Relaxed structures from a DFT study of interstitial Cl in HfSiO4 (I41/amd)

They can include metastable forms and reference structures, such as a clean host or a free molecule. Learned potentials proposed many of the starting structures, and made any amorphous part.

A periodic cell (ClHf16O64Si16, charge -3, atomic moments summing to 1.3 μB), relaxed in r2SCAN:
97
Lattice="6.5812 -6.5812 5.9708 6.5812 6.5812 5.9708 -6.5812 -6.5812 5.9708" pbc="T T T"
O 1.21 -1.9 2.699
O -1.226 -1.658 2.675
Hf 3.284 1.652 3.638
Si 0.005 -1.69 3.739
O 3.296 -2.83 4.136
O 3.223 -0.411 4.142
O 0.031 -0.44 4.789
O -0.048 -2.867 4.859
Hf 0.002 -4.934 5.225
Si 3.279 -1.628 5.213
O 4.429 -4.771 5.537
O -4.391 -4.678 5.511
O -2.032 -4.917 5.581
O 2.049 -4.918 5.641
O 2.058 1.643 5.678
O 4.512 1.607 5.66
O 2.07 -1.655 6.307
O 4.502 -1.612 6.292
Si -3.22 -4.999 6.728
Si 3.298 -4.92 6.692
Hf 6.587 -1.664 6.709
Hf -0.005 -1.641 6.717
Si 3.291 1.636 6.719
Hf 6.553 4.992 6.737
O 5.819 -6.074 7.074
O -0.015 -3.71 7.145
O 6.601 0.408 7.14
O 6.537 2.842 7.11
O 0.071 -6.141 7.153
O 6.571 -3.713 7.158
Cl -4.936 -6.265 7.418
O 3.22 -6.141 7.773
O -3.272 -3.706 7.773
O 3.309 -3.711 7.781
O 3.294 0.417 7.801
O 3.293 2.862 7.792
O -2.538 -6.069 7.858
Hf -3.268 -8.159 8.187
Hf 3.304 -8.212 8.194
Si 6.51 -5.011 8.197
Si -0.002 -4.92 8.234
Hf 3.292 -1.642 8.207
Si 6.582 1.644 8.197
O -1.174 -8.269 8.623
O 1.245 -8.231 8.638
O 1.217 -1.657 8.621
O -1.21 -1.609 8.634
O 5.364 -1.626 8.622
O 7.793 -1.639 8.632
O 1.246 -4.915 9.285
O 5.327 -4.912 9.348
O 5.369 1.64 9.271
O 7.795 1.654 9.28
O -1.132 -4.775 9.389
O 7.694 -4.725 9.404
Si 0.021 -8.221 9.709
Hf 3.292 -4.932 9.702
Si 0.01 -1.627 9.716
Si 6.574 -1.636 9.708
Hf 3.284 1.686 9.718
Hf 9.885 1.695 9.692
O 3.35 -9.386 10.068
O 3.289 -6.985 10.125
O 3.343 -2.862 10.061
O 9.859 -2.829 10.091
O 3.249 -0.436 10.142
O 9.865 -0.402 10.132
O 0.007 -9.413 10.803
O 0.006 -6.985 10.765
O -0.016 -2.831 10.793
O 6.534 -2.812 10.822
O 0.069 -0.411 10.787
O 6.583 -0.41 10.774
Si 3.299 -8.214 11.188
Hf -0.008 -4.891 11.204
Hf 6.588 -4.903 11.178
Si 3.281 -1.691 11.187
Si 9.847 -1.639 11.186
Hf 0.013 -11.508 11.286
O 2.078 -4.924 11.617
O 4.505 -4.936 11.626
O 2.078 -1.93 12.226
O 4.515 -1.654 12.248
O 2.078 -8.221 12.262
O 4.508 -8.209 12.274
O 11.04 -1.692 12.274
O 8.625 -1.648 12.26
Si 3.291 -4.931 12.701
Hf 6.565 -1.634 12.707
O 6.58 -6.163 13.094
O 6.579 -3.718 13.104
O 3.271 -6.169 13.756
O 3.338 -3.735 13.791
Hf 3.287 -8.24 14.183
Si 6.581 -4.944 14.177
O 5.361 -4.977 15.235
O 7.813 -4.941 15.219

A periodic cell (ClHf16O64Si16, charge -2, atomic moments summing to 0.7 μB), relaxed in r2SCAN:
97
Lattice="6.5812 -6.5812 5.9708 6.5812 6.5812 5.9708 -6.5812 -6.5812 5.9708" pbc="T T T"
O 0.564 0.564 1
O -1.202 -2.23 2.739
O 1.21 -1.635 2.667
Si -0.024 -1.748 3.736
Hf 3.307 1.619 3.721
O 3.316 -2.872 4.134
O 3.301 -0.45 4.137
O -0.073 -0.467 4.771
O 0.109 -2.886 4.892
Hf 0.018 -4.943 5.218
Si 3.299 -1.663 5.22
O 2.077 -4.853 5.546
O -4.405 -4.832 5.538
O -2.024 -4.929 5.638
O 2.093 1.605 5.634
O 4.524 1.619 5.633
O 4.496 -5.036 5.666
O 4.513 -1.662 6.302
O 2.09 -1.646 6.305
Si 3.215 -4.987 6.701
Si -3.265 -4.939 6.691
Hf 0.005 -1.651 6.706
Hf 6.583 -1.654 6.715
Si 3.306 1.603 6.709
Hf 6.607 4.984 6.753
O -0.008 -6.149 7.13
O 6.585 -3.697 7.099
O 6.585 0.405 7.132
O 6.667 2.824 7.069
O 0.028 -3.721 7.155
O 2.732 -6.164 7.698
O -3.248 -6.169 7.759
O 3.327 -3.753 7.772
O -3.287 -3.738 7.787
O 3.317 0.384 7.785
O 3.274 2.803 7.793
Hf 3.288 -8.255 8.206
Hf -3.294 -8.24 8.189
Cl 5.102 -6.441 8.206
Si 0.028 -4.941 8.224
Si 6.626 -4.916 8.204
Hf 3.304 -1.674 8.22
Si 6.603 1.647 8.184
O 1.184 -8.27 8.614
O -1.236 -8.227 8.624
O -1.216 -1.654 8.61
O 7.806 -1.668 8.623
O 1.222 -1.641 8.62
O 5.376 -1.629 8.649
O -1.214 -4.959 9.277
O 7.846 -4.959 9.309
O 1.204 -4.877 9.339
O 5.395 1.611 9.277
O 7.823 1.647 9.254
O 5.527 -4.395 9.438
Si -0.016 -8.238 9.699
Hf 3.365 -4.939 9.659
Si -0.001 -1.654 9.697
Si 6.605 -1.645 9.718
Hf 9.891 1.626 9.7
Hf 3.32 1.656 9.679
O 3.235 -9.453 10.111
O 3.245 -7.027 10.126
O 9.889 -2.89 10.092
O 3.279 -2.846 10.097
O 9.856 -0.462 10.12
O 3.3 -0.419 10.128
O -0.015 -9.451 10.774
O -0.001 -7.02 10.775
O -0.013 -2.867 10.762
O -0.017 -0.434 10.766
O 6.614 -0.405 10.772
O 6.713 -2.785 10.871
Hf 0.077 -11.529 11.21
Si 3.271 -8.242 11.187
Hf 0.042 -4.922 11.191
Hf 6.595 -4.887 11.169
Si 3.312 -1.651 11.189
Si 9.883 -1.691 11.193
O 2.096 -4.973 11.617
O 4.529 -4.98 11.614
O 4.5 -8.27 12.259
O 2.071 -8.238 12.287
O 2.117 -1.684 12.281
O 4.543 -1.663 12.251
O 8.673 -1.728 12.27
O 11.099 -1.715 12.254
Si 3.309 -4.964 12.683
Hf 6.618 -1.643 12.702
O 6.588 -6.174 13.095
O 6.575 -3.737 13.107
O 3.308 -6.179 13.769
O 3.322 -3.74 13.758
Hf 3.293 -8.249 14.172
Si 6.583 -4.961 14.175
O 7.807 -4.969 15.243
O 5.369 -4.956 15.256

A periodic cell (ClHf16O64Si16, charge +2, atomic moments summing to 0.9 μB), relaxed in r2SCAN:
97
Lattice="6.5812 -6.5812 5.9708 6.5812 6.5812 5.9708 -6.5812 -6.5812 5.9708" pbc="T T T"
O 1.227 -1.765 2.63
O -1.232 -1.82 2.651
Si 0.004 -1.664 3.695
Hf 3.449 1.585 3.706
O 3.283 -0.46 4.126
O 3.367 -2.893 4.16
O 0.017 -0.382 4.709
O 0.011 -2.842 4.826
Hf -0.01 -4.914 5.214
Si 3.331 -1.668 5.22
O 4.505 -5.083 5.542
O 2.051 1.606 5.516
O -4.512 -4.957 5.642
O -2.077 -4.971 5.578
O 4.5 1.602 5.633
O 2.086 -4.875 5.7
O 2.107 -1.719 6.311
O 4.534 -1.557 6.318
Hf 6.668 -1.606 6.558
Si -3.265 -4.97 6.692
Si 3.357 -5.038 6.678
Hf -0.005 -1.662 6.675
Si 3.226 1.618 6.658
Hf 6.588 4.721 6.66
O 6.343 -3.605 6.933
O 0.005 -6.146 7.087
O -0.023 -3.714 7.122
O 6.597 2.736 7.09
O 6.525 0.343 7.169
Cl 6.401 -6.164 7.366
O 3.796 -3.765 7.711
O -3.111 -3.735 7.748
O 3.217 2.816 7.75
O -3.19 -6.195 7.761
O 3.263 -6.173 7.818
O 3.242 0.405 7.759
Hf -3.298 -8.262 8.188
Hf 3.305 -8.286 8.164
Si 0.027 -4.943 8.166
Hf 3.201 -1.595 8.186
Si 6.57 1.573 8.228
Si 5.496 -3.768 8.291
O -1.212 -8.213 8.585
O 1.235 -8.211 8.566
O 8.172 -4.859 8.598
O 1.208 -1.684 8.589
O -1.208 -1.645 8.604
O 7.793 -1.637 8.602
O 5.398 -2.11 8.729
O 1.244 -4.905 9.233
O -1.145 -4.996 9.296
O 7.252 -4.176 9.266
O 5.336 1.639 9.259
O 7.777 1.622 9.312
O 5.151 -4.781 9.494
Si 0.022 -8.23 9.626
Si -0.004 -1.666 9.685
Hf 3.285 1.623 9.688
Hf 9.863 1.61 9.713
Hf 3.174 -5.062 9.841
Si 6.675 -1.665 9.763
O 3.282 -9.499 10.089
O 3.293 -7.081 10.116
O 3.18 -2.918 10.075
O 9.876 -2.916 10.082
O 3.336 -0.493 10.058
O 9.858 -0.479 10.111
O 0.047 -9.445 10.681
O 0.057 -7.018 10.728
O -0.007 -2.925 10.732
O 6.529 -0.394 10.718
O 0.029 -0.475 10.773
O 6.588 -2.797 10.923
Hf 0.004 -11.517 11.112
Si 3.328 -8.304 11.177
Hf -0.026 -4.972 11.185
Si 3.278 -1.708 11.163
Si 9.87 -1.702 11.174
Hf 6.495 -4.921 11.27
O 2.025 -5.031 11.652
O 4.451 -5.004 11.711
O 4.536 -8.232 12.249
O 11.088 -1.751 12.249
O 2.062 -1.688 12.243
O 4.487 -1.717 12.248
O 8.654 -1.656 12.246
O 2.115 -8.296 12.257
Hf 6.571 -1.637 12.695
Si 3.234 -4.988 12.757
O 6.603 -6.178 13.076
O 6.58 -3.749 13.118
O 3.233 -6.204 13.811
O 3.234 -3.757 13.797
Hf 3.319 -8.267 14.188
Si 6.581 -4.975 14.172
O 5.359 -4.977 15.23
O 7.794 -4.995 15.251

A periodic cell (ClHf16O64Si16, charge +1), relaxed in r2SCAN:
97
Lattice="6.5812 -6.5812 5.9708 6.5812 6.5812 5.9708 -6.5812 -6.5812 5.9708" pbc="T T T"
O -1.219 -1.694 2.647
O 1.191 -1.928 2.667
Si -0.009 -1.693 3.738
Hf 3.286 1.704 3.798
O 3.222 -0.421 4.061
O 3.331 -2.863 4.154
O 0.019 -0.409 4.742
O -0.021 -2.856 4.864
Hf 0.044 -4.919 5.215
Si 3.279 -1.609 5.198
O -4.416 -4.695 5.519
O 2.104 -4.932 5.627
O 4.538 -4.944 5.639
O -1.996 -4.809 5.577
O 4.49 1.628 5.625
O 2.071 1.642 5.652
O 2.071 -1.615 6.289
O 4.504 -1.587 6.272
Si -3.202 -4.758 6.616
Si 3.312 -4.923 6.714
Hf 0.001 -1.634 6.72
Hf 6.582 -1.623 6.7
Si 3.286 1.643 6.726
Hf 6.556 4.787 6.724
O -0.012 -6.131 7.122
O 6.574 -3.708 7.094
O 6.604 0.407 7.124
O 6.526 2.797 7.089
O 0.007 -3.694 7.158
O 6.354 -6.139 7.31
Cl -4.929 -6.256 7.465
O -3.054 -6.138 7.617
O 3.303 -6.131 7.802
O -3.284 -3.707 7.831
O 3.285 -3.696 7.767
O 3.3 0.437 7.81
O 3.296 2.871 7.785
Hf -3.265 -8.377 8.202
Hf 3.289 -8.208 8.223
Si -0.021 -4.923 8.21
Hf 3.288 -1.636 8.205
Si 6.595 1.612 8.207
Si 6.494 -4.759 8.309
O -1.224 -8.221 8.615
O 1.214 -8.203 8.614
O 7.799 -1.65 8.633
O 1.219 -1.615 8.637
O 5.37 -1.64 8.611
O -1.213 -1.587 8.655
O -1.247 -4.941 9.286
O 1.188 -4.932 9.295
O 5.287 -4.81 9.347
O 5.385 1.635 9.272
O 7.818 1.654 9.275
O 7.706 -4.691 9.408
Si -0.001 -8.21 9.683
Hf 3.246 -4.921 9.713
Si 0.012 -1.609 9.728
Si 6.576 -1.625 9.708
Hf 9.879 1.632 9.712
Hf 3.319 1.68 9.671
O 3.324 -9.394 10.073
O 3.289 -6.979 10.122
O 3.311 -2.857 10.059
O 9.885 -2.847 10.14
O 9.876 -0.422 10.127
O 3.274 -0.409 10.181
O -0.014 -9.429 10.754
O -0.005 -7.003 10.768
O -0.041 -2.863 10.772
O 6.548 -2.811 10.824
O 6.584 -0.399 10.775
O 0.068 -0.422 10.865
Hf 0.006 -11.457 11.124
Si 3.295 -8.206 11.187
Hf -0.005 -4.952 11.178
Hf 6.55 -4.903 11.227
Si 3.299 -1.693 11.186
Si 9.873 -1.629 11.212
O 2.054 -4.927 11.623
O 4.487 -4.945 11.624
O 2.072 -8.232 12.262
O 4.503 -8.222 12.283
O 2.098 -1.927 12.257
O 4.508 -1.693 12.277
O 8.658 -1.622 12.281
O 11.094 -1.64 12.283
Si 3.277 -4.969 12.69
Hf 6.58 -1.628 12.68
O 6.573 -6.144 13.085
O 6.577 -3.71 13.111
O 3.267 -6.175 13.772
O 3.344 -3.783 13.806
Hf 3.292 -8.202 14.189
Si 6.585 -4.937 14.169
O 7.801 -4.94 15.242
O 5.381 -4.955 15.271

A periodic cell (ClHf16O64Si16, charge +1), relaxed in r2SCAN:
97
Lattice="6.5812 -6.5812 5.9708 6.5812 6.5812 5.9708 -6.5812 -6.5812 5.9708" pbc="T T T"
O 1.321 -1.45 2.54
O -1.138 -1.557 2.644
Si 0.156 -1.508 3.624
Hf 3.343 1.625 3.744
O 3.27 -2.871 4.151
O 3.329 -0.436 4.181
O 0.43 -3.052 4.303
O 0.2 -0.448 4.85
Hf 0.091 -5.107 5.23
Cl -1.087 -2.676 5.179
Si 3.302 -1.662 5.236
O 2.123 -4.987 5.639
O 4.54 -4.926 5.645
O 4.546 1.657 5.649
O -2.046 -5.107 5.659
O -4.478 -4.967 5.665
O 2.115 1.655 5.668
O 4.507 -1.673 6.323
O 2.102 -1.667 6.351
Si -3.255 -4.982 6.737
Si 3.334 -4.95 6.729
Hf 6.54 -1.64 6.741
Si 3.339 1.645 6.74
Hf 6.631 4.952 6.704
Hf 0.147 -1.522 6.915
O 6.606 -6.128 7.119
O 0.165 -3.715 7.146
O 6.544 0.429 7.128
O 0.061 -6.163 7.154
O 6.598 -3.705 7.156
O 6.663 2.873 7.195
O -3.241 -6.165 7.843
O 3.335 -6.165 7.803
O -3.233 -3.719 7.77
O 3.32 -3.734 7.81
O 3.321 0.416 7.81
O 3.358 2.85 7.839
Hf -3.224 -8.238 8.194
Hf 3.318 -8.229 8.213
Si 0.072 -4.926 8.224
Si 6.624 -4.932 8.219
Hf 3.346 -1.665 8.24
Si 6.622 1.62 8.233
O -1.184 -8.239 8.634
O 1.238 -8.219 8.633
O -1.168 -1.652 8.632
O 5.388 -1.656 8.652
O 7.814 -1.666 8.663
O 1.267 -1.623 8.705
O 5.417 -4.976 9.313
O -1.165 -4.912 9.285
O 1.267 -4.948 9.326
O 7.847 -4.927 9.294
O 7.857 1.416 9.274
O 5.409 1.625 9.333
Si 0.023 -8.224 9.718
Hf 3.332 -4.938 9.716
Si 6.603 -1.697 9.725
Hf 3.307 1.603 9.73
Hf 9.911 1.62 9.71
Si 0.015 -1.651 9.755
O 3.261 -7.008 10.105
O 3.357 -2.883 10.122
O 9.901 -2.877 10.125
O 3.333 -0.457 10.108
O 9.926 -0.457 10.139
O 3.124 -9.441 10.158
O 0.014 -9.438 10.798
O 0.001 -7.005 10.786
O 0.024 -2.871 10.812
O 6.606 -2.899 10.802
O 6.609 -0.499 10.826
O 0.001 -0.425 10.806
Hf 0.031 -11.504 11.227
Si 3.089 -8.18 11.19
Hf 0.043 -4.947 11.218
Hf 6.634 -4.93 11.204
Si 3.343 -1.665 11.196
Si 9.912 -1.671 11.219
O 2.118 -4.969 11.635
O 4.558 -4.965 11.628
O 2.119 -1.665 12.245
O 1.97 -8.172 12.325
O 4.335 -8.145 12.307
O 4.553 -1.662 12.284
O 8.692 -1.667 12.296
O 11.123 -1.68 12.297
Si 3.339 -4.963 12.708
Hf 6.619 -1.667 12.728
O 6.615 -6.112 13.143
O 6.625 -3.707 13.126
O 3.366 -6.183 13.787
O 3.313 -3.742 13.784
Hf 3.262 -8.243 14.24
Si 6.614 -4.894 14.223
O 5.396 -4.917 15.284
O 7.83 -4.942 15.289

A periodic cell (ClHf16O64Si16, atomic moments summing to 0.9 μB), relaxed in r2SCAN:
97
Lattice="6.5812 -6.5812 5.9708 6.5812 6.5812 5.9708 -6.5812 -6.5812 5.9708" pbc="T T T"
O -1.197 -1.665 2.677
O 1.231 -1.661 2.675
Si 0.012 -1.689 3.748
Hf 3.305 1.601 3.75
O 3.312 -0.463 4.114
O 3.268 -2.884 4.15
O 0.004 -2.903 4.823
O 0.008 -0.492 4.846
Hf -0.018 -4.956 5.23
Si 3.276 -1.658 5.217
O -4.517 -4.913 5.648
O 2.104 1.37 5.639
O 4.49 -4.971 5.655
O -2.084 -4.928 5.659
O 2.057 -4.937 5.667
O 4.519 1.621 5.663
O 2.067 -1.653 6.304
O 4.495 -1.648 6.273
Si -3.305 -4.932 6.735
Si 3.282 -4.934 6.742
Hf -0.008 -1.654 6.738
Hf 6.562 -1.635 6.719
Si 3.285 1.599 6.724
Hf 6.635 4.928 6.73
O 6.645 -6.166 7.105
O -0.011 -3.711 7.149
O 6.606 0.448 7.113
O -0.015 -6.125 7.156
O 6.498 -3.728 7.183
O 6.593 2.866 7.154
O 3.227 2.885 7.729
O -3.293 -6.158 7.804
O -3.311 -3.73 7.837
O 3.315 -3.702 7.805
O 3.301 -6.106 7.868
O 3.288 0.438 7.853
Hf -3.289 -8.242 8.219
Hf 3.335 -8.19 8.243
Si 6.561 -4.985 8.218
Si -0.003 -4.91 8.236
Hf 3.265 -1.633 8.199
Si 6.571 1.638 8.217
O 5.307 -1.414 8.508
O 1.209 -8.244 8.639
O 7.733 -1.653 8.617
O -1.207 -1.633 8.618
O 1.212 -1.641 8.621
O -1.217 -8.214 8.669
O 5.342 -5.213 9.269
O 7.784 -4.964 9.296
O -1.216 -4.949 9.31
O 1.218 -4.929 9.298
O 5.347 1.647 9.29
O 7.775 1.606 9.315
Si 6.446 -1.631 9.64
Si 0.008 -8.238 9.741
Hf 3.29 -4.945 9.715
Si 0.003 -1.647 9.707
Hf 3.265 1.642 9.708
Hf 9.857 1.64 9.714
O 3.292 -9.457 10.117
O 3.253 -7.03 10.141
O 3.274 -2.852 10.118
O 9.895 -0.423 10.092
O 10.11 -2.832 10.159
O 3.289 -0.42 10.154
O 5.846 -3.039 10.302
O -0.007 -9.459 10.805
O 0.022 -7.012 10.797
O 0.023 -2.865 10.784
O 6.489 -0.497 10.823
O 0.021 -0.431 10.779
Cl 7.787 -2.894 11.093
Hf -0.015 -11.533 11.211
Si 3.276 -8.252 11.213
Hf 6.508 -5.047 11.177
Hf 0.003 -4.932 11.214
Si 3.313 -1.647 11.212
Si 10.001 -1.567 11.231
O 4.472 -5.006 11.607
O 2.061 -4.921 11.614
O 2.064 -8.266 12.295
O 4.496 -8.248 12.287
O 2.102 -1.664 12.295
O 4.518 -1.641 12.319
O 11.196 -1.613 12.311
O 8.85 -1.278 12.4
Si 3.266 -4.957 12.697
Hf 6.568 -1.565 12.818
O 6.544 -6.157 13.111
O 6.432 -3.717 13.123
O 3.256 -6.17 13.771
O 3.291 -3.74 13.775
Hf 3.287 -8.234 14.199
Si 6.534 -4.934 14.188
O 5.34 -4.964 15.293
O 7.771 -4.919 15.252

A periodic cell (ClHf16O64Si16, atomic moments summing to 0.9 μB), relaxed in r2SCAN:
97
Lattice="6.5812 -6.5812 5.9708 6.5812 6.5812 5.9708 -6.5812 -6.5812 5.9708" pbc="T T T"
O -1.212 -1.655 2.635
O 1.224 -1.639 2.637
Si 0.006 -1.643 3.705
Hf 3.271 1.642 3.724
O 3.303 -2.849 4.122
O 3.308 -0.429 4.12
O -0.003 -2.856 4.779
O 0.001 -0.429 4.783
Hf -0.051 -4.889 5.172
Si 3.297 -1.639 5.21
O -4.542 -4.919 5.625
O 2.105 -4.898 5.615
O 4.525 -4.887 5.584
O -2.146 -4.824 5.552
O 2.068 1.646 5.634
O 4.502 1.613 5.636
O 2.074 -1.632 6.28
O 4.503 -1.62 6.302
Si -3.316 -4.919 6.69
Si 3.349 -4.899 6.689
Hf 0.004 -1.623 6.692
Hf 6.579 -1.647 6.708
Si 3.291 1.623 6.707
Hf 6.569 4.946 6.704
O -0.757 -5.884 7.04
O 6.571 -6.143 7.126
O 0.057 -3.649 7.101
O 6.59 0.423 7.1
O 6.579 2.861 7.127
O 6.57 -3.707 7.153
Cl 1.191 -6.474 7.625
O -3.327 -6.146 7.763
O 3.573 -6.114 7.772
O -3.284 -3.717 7.779
O 3.285 -3.701 7.784
O 3.264 0.415 7.791
O 3.357 2.821 7.804
Hf 3.307 -8.294 8.208
Hf -3.291 -8.225 8.199
Si 6.57 -4.932 8.211
Si -0.084 -4.801 8.232
Hf 3.285 -1.634 8.205
Si 6.588 1.632 8.186
O -1.172 -8.238 8.584
O -1.214 -1.646 8.608
O 1.22 -1.62 8.633
O 5.364 -1.6 8.627
O 7.801 -1.633 8.625
O 1.261 -8.707 8.718
O 5.371 -4.913 9.31
O 7.792 -4.942 9.283
O 5.375 1.608 9.274
O 7.797 1.635 9.274
O -1.248 -4.848 9.353
O 1.154 -4.649 9.359
Si 0.03 -8.32 9.696
Hf 3.292 -4.904 9.705
Si -0.006 -1.631 9.7
Si 6.584 -1.622 9.703
Hf 9.868 1.643 9.695
Hf 3.272 1.656 9.685
O 3.371 -9.437 10.105
O 3.212 -7.008 10.071
O 9.898 -2.876 10.071
O 3.301 -2.848 10.102
O 3.296 -0.413 10.126
O 9.854 -0.444 10.137
O 0.073 -7.024 10.695
O 6.551 -2.874 10.75
O -0.105 -9.459 10.843
O -0.039 -2.817 10.815
O -0.018 -0.41 10.773
O 6.608 -0.439 10.834
Hf -0.005 -11.52 11.191
Si 3.286 -8.214 11.173
Hf 6.574 -4.961 11.166
Hf 0.002 -4.912 11.184
Si 9.876 -1.695 11.182
Si 3.27 -1.641 11.184
O 4.494 -4.96 11.592
O 2.075 -4.937 11.606
O 2.071 -8.256 12.255
O 4.505 -8.179 12.25
O 8.672 -1.87 12.253
O 4.483 -1.695 12.264
O 11.085 -1.664 12.267
O 2.06 -1.64 12.261
Hf 6.521 -1.812 12.648
Si 3.286 -4.944 12.686
O 6.523 -3.795 13.043
O 6.592 -6.175 13.085
O 3.283 -6.158 13.768
O 3.29 -3.721 13.757
Hf 3.291 -8.227 14.167
Si 6.573 -4.971 14.171
O 7.788 -4.951 15.243
O 5.355 -4.95 15.233

A periodic cell (ClHf16O64Si16, charge -1), relaxed in r2SCAN:
97
Lattice="6.5812 -6.5812 5.9708 6.5812 6.5812 5.9708 -6.5812 -6.5812 5.9708" pbc="T T T"
O -1.221 -1.663 2.645
O 1.209 -1.653 2.66
Si -0.008 -1.65 3.728
Hf 3.268 1.657 3.721
O 3.28 -2.861 4.126
O 3.278 -0.424 4.131
O -0.039 -2.869 4.803
O 0.069 -0.472 4.849
Hf -0.029 -4.918 5.221
Si 3.276 -1.643 5.206
O 4.483 -4.954 5.63
O -4.526 -4.891 5.621
O -2.094 -4.903 5.637
O 2.053 -4.885 5.644
O 2.085 1.62 5.617
O 4.51 1.654 5.634
O 2.07 -1.664 6.297
O 4.486 -1.63 6.288
Si -3.315 -4.918 6.708
Si 3.274 -4.906 6.719
Hf -0.024 -1.631 6.704
Hf 6.552 -1.626 6.733
Si 3.288 1.664 6.702
Hf 6.561 4.933 6.699
O 6.671 -6.171 7.03
O -0.02 -6.136 7.124
O -0.019 -3.704 7.135
O 6.611 0.471 7.082
O 6.583 2.878 7.114
O 6.474 -3.748 7.185
O -3.317 -6.129 7.794
O 3.223 -6.114 7.8
O -3.317 -3.71 7.798
O 3.338 -3.693 7.811
O 3.258 0.457 7.787
O 3.267 2.891 7.765
Hf -3.301 -8.222 8.176
Hf 3.288 -8.187 8.217
Si 6.546 -5.043 8.188
Si -0.02 -4.926 8.206
Hf 3.24 -1.601 8.204
Si 6.568 1.66 8.191
O 1.143 -1.557 8.537
O 5.411 -1.408 8.55
O 1.184 -8.26 8.619
O -1.24 -8.227 8.611
O -1.258 -1.638 8.612
O 7.792 -1.606 8.554
O 5.351 -5.492 9.178
O -1.241 -4.928 9.278
O 1.193 -4.947 9.281
O 7.758 -4.922 9.278
O 5.337 1.678 9.252
O 7.769 1.665 9.291
Si -0.033 -8.234 9.698
Hf 3.284 -4.956 9.691
Si -0.024 -1.633 9.67
Si 6.636 -1.605 9.707
Hf 9.843 1.648 9.695
Hf 3.273 1.676 9.683
O 3.292 -9.44 10.105
O 3.193 -7.032 10.084
O 9.891 -2.853 10.133
O 2.755 -2.722 10.078
O 3.285 -0.368 10.113
O 9.825 -0.422 10.122
Cl 5.113 -3.311 10.206
O -0.008 -0.414 10.733
O -0.043 -9.446 10.788
O -0.023 -7.008 10.765
O -0.032 -2.849 10.752
O 6.501 -0.368 10.774
O 7.25 -2.633 10.877
Hf -0.019 -11.516 11.181
Si 3.26 -8.225 11.184
Hf 6.605 -4.986 11.178
Hf 0.005 -4.926 11.176
Si 3.176 -1.592 11.184
Si 9.852 -1.627 11.21
O 2.073 -4.923 11.592
O 4.485 -5.272 11.663
O 2.046 -8.248 12.254
O 4.479 -8.213 12.26
O 2.024 -1.57 12.323
O 4.432 -1.602 12.262
O 11.102 -1.627 12.256
O 8.731 -1.484 12.385
Si 3.272 -5.004 12.689
Hf 6.634 -1.618 12.662
O 6.508 -3.712 13.046
O 6.6 -6.136 13.092
O 3.301 -3.742 13.725
O 3.19 -6.169 13.814
Hf 3.265 -8.229 14.178
Si 6.55 -4.911 14.154
O 5.336 -4.941 15.237
O 7.77 -4.878 15.234

A periodic cell (ClHf16O64Si16, charge -3), relaxed in r2SCAN:
97
Lattice="6.5812 -6.5812 5.9708 6.5812 6.5812 5.9708 -6.5812 -6.5812 5.9708" pbc="T T T"
O -1.238 -1.659 2.639
O 1.19 -1.68 2.652
Si -0.023 -1.663 3.711
Hf 3.205 1.603 3.776
O 3.303 -2.9 4.123
O 3.252 -0.456 4.181
O -0.015 -2.898 4.743
O -0.019 -0.455 4.8
Hf 0.011 -4.951 5.156
Si 3.292 -1.702 5.224
O -2.094 -4.888 5.414
O 4.552 -4.94 5.636
O -4.42 -4.958 5.663
O 2.106 -4.963 5.655
O 2.042 1.603 5.681
O 4.467 1.596 5.692
O 2.056 -1.766 6.256
O 4.518 -1.696 6.268
Si 3.338 -4.946 6.725
Hf 6.563 -1.669 6.712
Hf -0.035 -1.647 6.693
Hf 6.557 4.898 6.687
Si -3.086 -4.935 6.807
Si 3.261 1.61 6.76
O -0.21 -6.163 7.001
O -0.115 -3.727 7.031
O 6.624 -6.188 7.118
O 6.611 -3.755 7.133
O 6.633 0.418 7.103
O 6.593 2.841 7.15
O -3.545 -6.202 7.836
O 3.418 -6.171 7.779
Si -1.033 -4.916 7.769
O -3.566 -3.676 7.833
O 3.348 -3.729 7.814
O 3.288 0.388 7.807
O 3.254 2.852 7.796
Hf -3.335 -8.224 8.165
Hf 3.263 -8.216 8.221
Si 6.644 -4.979 8.19
Si 6.616 1.61 8.196
Hf 3.164 -1.683 8.315
O 1.082 -1.2 8.315
O 5.392 -1.601 8.538
O -1.248 -8.209 8.626
O 1.187 -8.192 8.62
O 7.81 -1.648 8.626
O -1.147 -1.808 8.666
Cl 1.225 -5.137 9.089
O 5.38 1.607 9.215
O 5.438 -5.04 9.274
O 7.775 -4.959 9.345
O 7.829 1.606 9.277
O -1.309 -4.967 9.397
Si -0.026 -8.236 9.701
Si 0.264 -1.759 9.694
Si 6.56 -1.67 9.664
Hf 3.29 1.593 9.721
Hf 9.912 1.624 9.712
Hf 3.498 -4.866 9.767
O 1.88 -2.393 9.978
O 3.243 -9.428 10.086
O 3.349 -7.003 10.131
O 3.339 -0.461 10.129
O 9.896 -0.459 10.129
O 4.01 -2.943 10.192
O 9.825 -2.901 10.182
O 0.012 -9.486 10.748
O 6.559 -0.45 10.732
O -0.063 -7.046 10.807
O 6.624 -2.873 10.771
O 0.084 -0.495 10.785
O -0.248 -2.906 10.853
Si 3.163 -1.817 11.094
Hf 0.109 -11.581 11.196
Si 3.262 -8.234 11.19
Hf -0.078 -4.93 11.237
Hf 6.572 -4.938 11.209
Si 9.844 -1.66 11.223
O 2.094 -4.891 11.612
O 4.527 -5.024 11.654
O 2.037 -8.195 12.243
O 4.464 -8.281 12.291
O 2.055 -1.768 12.339
O 11.042 -1.652 12.311
O 4.406 -1.633 12.296
O 8.612 -1.607 12.283
Hf 6.478 -1.618 12.65
Si 3.287 -4.982 12.709
O 6.456 -6.083 13.018
O 6.57 -3.689 13.126
O 3.285 -6.202 13.777
O 3.322 -3.775 13.788
Hf 3.331 -8.289 14.219
Si 6.561 -4.943 14.166
O 7.79 -4.965 15.239
O 5.375 -4.984 15.269
